Crystal record: Ba4Zn3CdO4Se4 (Pm)

This crystal was built from BaHgOS (Pm; itself made from BaCdO2 by substitution) by replacing S by Se, then replacing Hg by Zn, then replacing 25% of the Zn by Cd in an ordered pattern.

The geometry is from PBE (our DFT code, 420 eV cutoff) under symmetry constraints. Single-point runs followed with the hybrid HSE03 (our DFT code) and LDA (VASP). Values from the machine-learned potential MACE-MPA-0 follow a separate relaxation.

Computing times, on virtual CPUs of a shared Intel Xeon (Granite Rapids) server
Method | k-points | One run
PBE (our DFT code) | 4×7×2 | 1.9 min on 1 CPU
LDA (VASP) | 4×7×2 | not given
HSE03 (our DFT code) | 2×4×1 | 5.7 min on 2 CPUs
MACE-MPA-0 | n/a | under 1 s on 1 CPU
One run is the wall time to compute the 16-atom cell from scratch, at fixed geometry with those k-points, plus any analysis of its bands, orbitals and charges, which differs between methods.

A machine-learned potential finds that this structure, once disturbed, distorts and gains at least 29 meV per atom.

The crystal is monoclinic (Pm). Its primitive cell in POSCAR format:
Ba4Zn3CdO4Se4
1.0
0 7.1995 -0.0743
3.8403 0 0
0 0.8138 -13.642
O Se Ba Cd Zn
4 4 4 1 3
Direct
0.6574 0.5 0.0126
0.5356 0 0.2113
0.0144 0.5 0.7297
0.0014 0 0.278
0.803 0 0.5244
0.2979 0.5 0.4435
0.1791 0 0.0044
0.5333 0.5 0.7482
0.8472 0 0.8478
0.2399 0.5 0.2032
0.244 0 0.645
0.7229 0.5 0.3064
0.3904 0.5 0.9277
0.8261 0.5 0.6329
0.6134 0 0.0766
0.0938 0 0.4084

Cd has 1 O at 2.31 and 3 Se at 2.59 to 2.62 Å.

At 0 K, MACE-MPA-0 finds a vibration that is very soft or unstable.

Property | Method and value
Band gap (eV) | PBE gives 0.60, HSE03 gives 1.34, LDA gives 0.42
Formation energy (eV/atom) | PBE gives −1.620, MACE-MPA-0 gives −1.675
Volume per atom (Å³) | PBE gives 23.56, MACE-MPA-0 gives 23.75
Harmonic-mean electron mass (m_e) | PBE gives 0.317

In PBE the gap is nearly direct. r2SCAN in our DFT code has no result, as its relaxation didn't settle in 14 steps.